Relaxed structures: AgF2

Sheets with different numbers of (001) layers were taken from layered AgF2, stacked as in the bulk. Each sheet stands free in vacuum, and its atoms and in-plane lattice relaxed.

AgF2 (Pbca), relaxed in rev-vdW-DF2 (Quantum ESPRESSO):
{"group": "Pbca", "cell": {"a": 5.249, "b": 5.668, "c": 5.737}, "sites": [["Ag", "4a", 0, 0, 0], ["F", "8c", 0.1817, 0.1914, 0.3785]]}

A sheet of AgF2 (Pbca), 1 layer, relaxed in rev-vdW-DF2 (Quantum ESPRESSO):
6
Lattice="3.9138 0 0 0 5.9804 0 0 0 14.4147" pbc="T T F"
F 2.402 1.152 6.297
F 3.469 4.142 6.297
Ag 0 0 7.207
Ag 1.957 2.99 7.207
F 0.445 1.839 8.118
F 1.512 4.829 8.118

A sheet of AgF2 (Pbca), 1 layer, relaxed in LDA (CP2K):
6
Lattice="3.7031 0 0 0 5.8805 0 0 0 14.4147" pbc="T T F"
F 2.173 1.099 6.318
F 3.382 4.039 6.318
Ag 0 0 7.207
Ag 1.852 2.94 7.207
F 0.321 1.842 8.097
F 1.53 4.782 8.097

A sheet of AgF2 (Pbca), 2 layers, relaxed in rev-vdW-DF2 (Quantum ESPRESSO):
12
Lattice="5.0537 0 0 0 5.7725 0 0 0 17.2723" pbc="T T F"
F 3.431 1.143 6.454
F 4.15 4.03 6.454
Ag 5.005 0.004 7.192
Ag 2.575 2.89 7.192
F 0.937 1.739 7.832
F 1.59 4.625 7.832
F 3.464 1.739 9.441
F 4.117 4.625 9.441
Ag 2.478 0.004 10.081
Ag 0.048 2.89 10.081
F 0.904 1.143 10.818
F 1.623 4.03 10.818

A sheet of AgF2 (Pbca), 2 layers, relaxed in LDA (CP2K):
12
Lattice="4.8712 0 0 0 5.6749 0 0 0 17.2723" pbc="T T F"
F 3.244 1.089 6.523
F 4.063 3.926 6.523
Ag 4.806 0.007 7.272
Ag 2.501 2.845 7.272
F 0.858 1.742 7.885
F 1.577 4.579 7.885
F 3.294 1.742 9.388
F 4.013 4.579 9.388
Ag 2.371 0.007 10
Ag 0.065 2.845 10
F 0.808 1.089 10.749
F 1.628 3.926 10.749

A sheet of AgF2 (Pbca), 4 layers, relaxed in r2SCAN+D3(BJ) (VASP):
24
Lattice="5.0855 0 0 0 5.6883 0 0 0 22.9875" pbc="T T F"
F 3.476 1.18 6.526
F 4.152 4.024 6.526
Ag 5.029 0.049 7.264
Ag 2.599 2.893 7.264
F 0.959 1.755 7.867
F 1.584 4.6 7.867
F 3.481 1.678 9.357
F 4.147 4.522 9.357
Ag 5.085 2.801 10.077
Ag 2.543 5.645 10.077
F 0.924 1.07 10.778
F 1.619 3.914 10.778
F 3.467 1.07 12.209
F 4.161 3.914 12.209
Ag 2.542 2.801 12.911
Ag 0.001 5.645 12.911
F 0.939 1.678 13.631
F 1.604 4.522 13.631
F 3.502 1.755 15.121
F 4.127 4.6 15.121
Ag 2.486 0.049 15.724
Ag 0.057 2.893 15.724
F 0.933 1.18 16.462
F 1.609 4.024 16.462

A sheet of AgF2 (Pbca), 4 layers, relaxed in rev-vdW-DF2 (Quantum ESPRESSO):
24
Lattice="5.1681 0 0 0 5.7174 0 0 0 22.9875" pbc="T T F"
F 3.531 1.164 6.442
F 4.221 4.023 6.442
Ag 5.12 0.036 7.167
Ag 2.632 2.895 7.167
F 0.968 1.762 7.784
F 1.616 4.62 7.784
F 3.526 1.717 9.342
F 4.226 4.576 9.342
Ag 0.001 2.828 10.046
Ag 2.583 5.686 10.046
F 0.928 1.069 10.742
F 1.657 3.928 10.742
F 3.512 1.069 12.245
F 4.241 3.928 12.245
Ag 2.585 2.828 12.942
Ag 5.167 5.686 12.942
F 0.942 1.717 13.646
F 1.642 4.576 13.646
F 3.553 1.762 15.204
F 4.2 4.62 15.204
Ag 2.536 0.036 15.821
Ag 0.048 2.895 15.821
F 0.947 1.164 16.546
F 1.637 4.023 16.546

A sheet of AgF2 (Pbca), 4 layers, relaxed in LDA (CP2K):
24
Lattice="5.043 0 0 0 5.6169 0 0 0 22.9875" pbc="T T F"
F 3.422 1.174 6.647
F 4.142 3.982 6.647
Ag 4.976 0.079 7.399
Ag 2.588 2.887 7.399
F 0.936 1.782 8.001
F 1.586 4.59 8.001
F 3.445 1.646 9.393
F 4.12 4.454 9.393
Ag 0.008 2.744 10.108
Ag 2.513 5.553 10.108
F 0.881 1.001 10.831
F 1.64 3.809 10.831
F 3.403 1.001 12.157
F 4.162 3.809 12.157
Ag 2.53 2.744 12.88
Ag 5.035 5.553 12.88
F 0.923 1.646 13.594
F 1.598 4.454 13.594
F 3.457 1.782 14.987
F 4.107 4.59 14.987
Ag 2.455 0.079 15.589
Ag 0.067 2.887 15.589
F 0.901 1.174 16.34
F 1.621 3.982 16.34
